Crystal record: MgZn5S5Se (P3m1)

The starting structure is that of ZnS (F-43m), with 1/6 of the S replaced by Se and 1/6 of the Zn replaced by Mg in one ordered arrangement.

How was it computed?
VASP relaxed the cell in r2SCAN, with PBE PAW potentials (Mg, S, Zn, Se), a 500 eV cutoff, Gaussian smearing of 0.1 eV. That geometry also served for the hybrid HSE06 (VASP). A copy was also relaxed with PBEsol (VASP).

Computing times, on virtual CPUs of a shared AMD EPYC server
Method | k-points | One run
r2SCAN (VASP) | 9×9×2 | not given
r2SCAN (GPAW) | 9×9×2 | 11 min on 8 CPUs
PBEsol (VASP) | 9×9×2 | not given
rSCAN (GPAW) | 9×9×2 | 14 min on 8 CPUs
mTASK (VASP) | 9×9×2 | not given
HSE06 (VASP) | 8×8×2 | not given
HSEsol (VASP) | 4×4×1 | not given
One run is the wall time to compute the 12-atom cell from scratch, at fixed geometry with those k-points, plus any analysis of its bands, orbitals and charges, which differs between methods. HSE06 (VASP) takes its exact exchange from every second k-point along each axis. Semilocal runs correct the energies, forces and stresses of HSEsol (VASP) for a coarse k-mesh, and a single run's time leaves them out.

The formation energy's elemental references include the S8 molecule.

Where are the atoms?
The crystal is trigonal, P3m1 (No. 156), with a = 3.873 Å, c = 19.009 Å. Its sites are Mg 1c (2/3, 1/3, 0.8299); S 1a (0, 0, 0.3761), 1b (1/3, 2/3, 0.5382), 1c (2/3, 1/3, 0.7010), 1a (0, 0, 0.8758), 1c (2/3, 1/3, 0.2138); Zn 1a (0, 0, 0.9981), 1b (1/3, 2/3, 0.1747), 1c (2/3, 1/3, 0.3368), 1a (0, 0, 0.4990), 1b (1/3, 2/3, 0.6608); Se 1b (1/3, 2/3, 0.0458).

What is known of its stability?
At 0 K, the machine-learned potential SevenNet-l3i5 finds no imaginary vibration in a supercell of 48 atoms.

What does the calculation predict?
Method | Band gap (eV) | Formation energy (eV/atom) | Volume per atom (Å³) | Harmonic-mean electron mass (m_e)
r2SCAN | 2.20 | −1.060 | 20.58 | 0.193
HSE06 | 2.81 | n/a | n/a | n/a
PBEsol | 1.57 | −0.877 | 20.29 | 0.163

In r2SCAN the gap is direct; the valence edge is mainly Se p; the conduction edge is mainly Zn s and S s. mTASK in the program VASP disagrees on the band gap, giving 3.53 eV.